Relaxed structures: HfSiO4

In HfSiO4, a fraction x of the Si atoms was replaced by Zr. Every composition used one cell of 12 atoms with 2 of these sites, and the atoms and the lattice relaxed.

Hf2ZrSiO8 (I-4), relaxed in PBEsol:
{"group": "I-4", "cell": {"a": 4.934, "c": 10.369}, "sites": [["Hf", "2b", 0, 0, 0.5], ["Hf", "2d", 0, 0.5, 0.75], ["O", "8g", 0.1896, 0.6912, 0.5896], ["O", "8g", 0.2029, 0.7043, 0.3347], ["Si", "2c", 0, 0.5, 0.25], ["Zr", "2a", 0, 0, 0]]}
